Relaxed structures: BaMg2Bi2

In BaMg2Bi2, every Ba atom was replaced by Ca or Sr. Each began in the structure of BaMg2Bi2, and the atoms and the lattice relaxed within its symmetry.

SrMg2Bi2 (P-3m1), held on the lattice of BaMg2Bi2, relaxed in PBE (VASP):
{"group": "P-3m1", "cell": {"a": 4.915, "c": 8.31}, "sites": [["Bi", "2d", "1/3", "2/3", 0.257], ["Mg", "2d", "1/3", "2/3", 0.6237], ["Sr", "1a", 0, 0, 0]]}
